Relaxed structures: In4N3P

In In4N3P, every P atom was replaced by As or Sb. Each began in the structure of In4N3P, and the atoms and the lattice relaxed within its symmetry.

In4N3P (Pm), relaxed in r2SCAN+SOC:
{"group": "Pm", "cell": {"a": 6.011, "b": 3.679, "c": 6.432, "beta": 90.5}, "sites": [["In", "1a", 0.4847, 0, 0.3313], ["In", "1a", 0.9807, 0, 0.6346], ["In", "1b", 0.5469, 0.5, 0.8334], ["In", "1b", 0.9805, 0.5, 0.1977], ["N", "1a", 0.1179, 0, 0.3298], ["N", "1a", 0.6223, 0, 0.654], ["N", "1b", 0.6164, 0.5, 0.1773], ["P", "1b", 0.1307, 0.5, 0.8418]]}

In4N3As (Pm), relaxed in r2SCAN:
{"group": "Pm", "cell": {"a": 6.078, "b": 3.688, "c": 6.52, "beta": 90.71}, "sites": [["As", "1b", 0.1345, 0.5, 0.8459], ["In", "1a", 0.4819, 0, 0.3308], ["In", "1a", 0.976, 0, 0.6271], ["In", "1b", 0.5579, 0.5, 0.8333], ["In", "1b", 0.9752, 0.5, 0.2038], ["N", "1a", 0.1172, 0, 0.3297], ["N", "1a", 0.6223, 0, 0.651], ["N", "1b", 0.6151, 0.5, 0.1783]]}

In4N3As (Pm), relaxed in PBEsol:
{"group": "Pm", "cell": {"a": 6.074, "b": 3.655, "c": 6.518, "beta": 90.8}, "sites": [["As", "1b", 0.1364, 0.5, 0.8484], ["In", "1a", 0.4812, 0, 0.3303], ["In", "1a", 0.9753, 0, 0.6261], ["In", "1b", 0.56, 0.5, 0.8333], ["In", "1b", 0.9731, 0.5, 0.2045], ["N", "1a", 0.1176, 0, 0.3301], ["N", "1a", 0.6222, 0, 0.6498], ["N", "1b", 0.6143, 0.5, 0.1776]]}

In4N3As (Pm), relaxed in r2SCAN+SOC:
{"group": "Pm", "cell": {"a": 6.077, "b": 3.687, "c": 6.517, "beta": 90.71}, "sites": [["As", "1b", 0.1345, 0.5, 0.8458], ["In", "1a", 0.4819, 0, 0.3308], ["In", "1a", 0.976, 0, 0.6272], ["In", "1b", 0.5578, 0.5, 0.8333], ["In", "1b", 0.9752, 0.5, 0.2038], ["N", "1a", 0.1172, 0, 0.3297], ["N", "1a", 0.6223, 0, 0.6511], ["N", "1b", 0.6151, 0.5, 0.1784]]}

In4N3As (Pm), relaxed in HSE06:
{"group": "Pm", "cell": {"a": 6.053, "b": 3.689, "c": 6.497, "beta": 90.71}, "sites": [["As", "1b", 0.1339, 0.5, 0.8452], ["In", "1a", 0.4819, 0, 0.3308], ["In", "1a", 0.9765, 0, 0.6277], ["In", "1b", 0.5577, 0.5, 0.8328], ["In", "1b", 0.9758, 0.5, 0.2038], ["N", "1a", 0.1167, 0, 0.3297], ["N", "1a", 0.6223, 0, 0.6514], ["N", "1b", 0.6152, 0.5, 0.1786]]}

In4N3Sb (Pm), relaxed in r2SCAN:
{"group": "Pm", "cell": {"a": 6.235, "b": 3.687, "c": 6.756, "beta": 91.23}, "sites": [["In", "1a", 0.4775, 0, 0.3311], ["In", "1a", 0.9642, 0, 0.6086], ["In", "1b", 0.5821, 0.5, 0.8332], ["In", "1b", 0.9631, 0.5, 0.2151], ["N", "1a", 0.1154, 0, 0.3295], ["N", "1a", 0.6225, 0, 0.646], ["N", "1b", 0.6124, 0.5, 0.1824], ["Sb", "1b", 0.1428, 0.5, 0.8542]]}

In4N3Sb (Pm), relaxed in PBEsol:
{"group": "Pm", "cell": {"a": 6.243, "b": 3.623, "c": 6.772, "beta": 91.41}, "sites": [["In", "1a", 0.4766, 0, 0.3307], ["In", "1a", 0.9621, 0, 0.6059], ["In", "1b", 0.5858, 0.5, 0.8345], ["In", "1b", 0.9596, 0.5, 0.2148], ["N", "1a", 0.1161, 0, 0.3301], ["N", "1a", 0.6223, 0, 0.645], ["N", "1b", 0.6109, 0.5, 0.1805], ["Sb", "1b", 0.1466, 0.5, 0.8583]]}

In4N3Sb (Pm), relaxed in r2SCAN+SOC:
{"group": "Pm", "cell": {"a": 6.235, "b": 3.685, "c": 6.754, "beta": 91.22}, "sites": [["In", "1a", 0.4776, 0, 0.3311], ["In", "1a", 0.964, 0, 0.6084], ["In", "1b", 0.582, 0.5, 0.8333], ["In", "1b", 0.9631, 0.5, 0.215], ["N", "1a", 0.1155, 0, 0.3295], ["N", "1a", 0.6225, 0, 0.6462], ["N", "1b", 0.6125, 0.5, 0.1824], ["Sb", "1b", 0.1429, 0.5, 0.8541]]}

In4N3Sb (Pm), relaxed in HSE06:
{"group": "Pm", "cell": {"a": 6.206, "b": 3.687, "c": 6.732, "beta": 91.25}, "sites": [["In", "1a", 0.4776, 0, 0.3305], ["In", "1a", 0.9653, 0, 0.61], ["In", "1b", 0.5813, 0.5, 0.8316], ["In", "1b", 0.9636, 0.5, 0.2154], ["N", "1a", 0.1147, 0, 0.3301], ["N", "1a", 0.6228, 0, 0.6458], ["N", "1b", 0.6125, 0.5, 0.1822], ["Sb", "1b", 0.1421, 0.5, 0.8545]]}

In4N3As (Pm), held on the lattice of In4N3P, relaxed in r2SCAN:
{"group": "Pm", "cell": {"a": 6.011, "b": 3.681, "c": 6.433, "beta": 90.5}, "sites": [["As", "1b", 0.1351, 0.5, 0.8448], ["In", "1a", 0.4814, 0, 0.3306], ["In", "1a", 0.9766, 0, 0.628], ["In", "1b", 0.5596, 0.5, 0.8336], ["In", "1b", 0.9752, 0.5, 0.2046], ["N", "1a", 0.1171, 0, 0.3275], ["N", "1a", 0.621, 0, 0.6516], ["N", "1b", 0.614, 0.5, 0.1794]]}

In4N3As (Pm), held on the lattice of In4N3P, relaxed in PBEsol:
{"group": "Pm", "cell": {"a": 5.996, "b": 3.665, "c": 6.415, "beta": 90.55}, "sites": [["As", "1b", 0.1369, 0.5, 0.8464], ["In", "1a", 0.4808, 0, 0.33], ["In", "1a", 0.9762, 0, 0.6273], ["In", "1b", 0.5621, 0.5, 0.8335], ["In", "1b", 0.9733, 0.5, 0.2055], ["N", "1a", 0.1172, 0, 0.3269], ["N", "1a", 0.6206, 0, 0.6509], ["N", "1b", 0.6129, 0.5, 0.1793]]}

In4N3As (Pm), held on the lattice of In4N3P, relaxed in r2SCAN+SOC:
{"group": "Pm", "cell": {"a": 6.009, "b": 3.681, "c": 6.43, "beta": 90.5}, "sites": [["As", "1b", 0.1351, 0.5, 0.8446], ["In", "1a", 0.4814, 0, 0.3306], ["In", "1a", 0.9765, 0, 0.6279], ["In", "1b", 0.5596, 0.5, 0.8337], ["In", "1b", 0.9752, 0.5, 0.2046], ["N", "1a", 0.1171, 0, 0.3274], ["N", "1a", 0.6209, 0, 0.6517], ["N", "1b", 0.6141, 0.5, 0.1795]]}

In4N3As (Pm), held on the lattice of In4N3P, relaxed in HSE06:
{"group": "Pm", "cell": {"a": 5.994, "b": 3.67, "c": 6.422, "beta": 90.51}, "sites": [["As", "1b", 0.1349, 0.5, 0.8447], ["In", "1a", 0.4813, 0, 0.3306], ["In", "1a", 0.9767, 0, 0.6282], ["In", "1b", 0.5594, 0.5, 0.8334], ["In", "1b", 0.9755, 0.5, 0.2043], ["N", "1a", 0.1168, 0, 0.328], ["N", "1a", 0.6212, 0, 0.6516], ["N", "1b", 0.6142, 0.5, 0.1792]]}
